Monoclinic C4H4I2ZnN2 from first principles

C4H4I2ZnN2 was modelled from C4H4Br2HgN2 (C2/c) by replacing Br by I, then replacing Hg by Zn.

How was it computed?
We optimised the atoms and lattice with plane-wave rVV10 in our DFT code, keeping the symmetry. We then ran the hybrid HSE06+D3(BJ) (VASP) and the hybrid DD-r2SCANH+SOC (our DFT code) on the result.

Computing times, on virtual CPUs of a shared AMD EPYC server
Method | k-points | One run
rVV10 (our DFT code) | 3×3×4 | 48 s on 1 CPU
r2SCAN+D3(BJ) (our DFT code) | 3×3×4 | 34 s on 1 CPU
HSE06+D3(BJ) (VASP) | 2×2×2 | not given
DD-r2SCANH+SOC (our DFT code) | 2×2×2 | 2.9 min on 6 CPUs
One run is the wall time to compute the 26-atom cell from scratch, at fixed geometry with those k-points, plus any analysis of its bands, orbitals and charges, which differs between methods. One run of DD-r2SCANH+SOC (our DFT code) leaves out the run for its permittivity. Semilocal runs correct the energies, forces and stresses of HSE06+D3(BJ) (VASP) for a coarse k-mesh, and a single run's time leaves them out.

The relaxed crystal lies within 0.1 Å of the higher symmetry Imma. In a test of crystals so near a higher symmetry, about one in twenty had stopped over 1 meV per atom short of its minimum. The formation energy's elemental references include diamond-cubic C and the I2 molecule. DD-r2SCANH is a dielectric-dependent global hybrid on r2SCAN, whose share of exact exchange is 1/ε∞. By the cell's electronic permittivity in r2SCAN, 1/ε∞ is 25.2%. The HSE06+D3(BJ) k-mesh is coarse, which can put its gap about 0.05 eV off.

Where are the atoms?
Monoclinic, C2/c (No. 15), with a = 10.936 Å, b = 13.113 Å, c = 7.326 Å, β = 132.0°
H 8f (0.0008, 0.2274, 0.581), 8f (0.0005, 0.3988, 0.424)
C 8f (0.0004, 0.2339, 0.433), 8f (0.0002, 0.3286, 0.345)
N 8f (0.0002, 0.1454, 0.342)
I 8f (0.2548, 0.4256, 0.005)
Zn 4a (0, 0, 0)

Zn has 4 I at 2.88 and 2 N at 2.23 Å.

What does the calculation predict?
Band gap (eV): rVV10 gives 1.42, HSE06+D3(BJ) gives 2.58, DD-r2SCANH+SOC gives 3.44
Formation energy (eV/atom): rVV10 gives −0.193
Volume per atom (Å³): rVV10 gives 15.02
Bulk modulus (GPa): rVV10 gives 18
Harmonic-mean electron mass (m_e): rVV10 gives 1.428

In rVV10 the gap is indirect; the valence edge is mainly I p; the conduction edge is mainly C p and N p.

What is known of its stability?
At 0 K, rVV10 finds no imaginary vibration at the zone centre.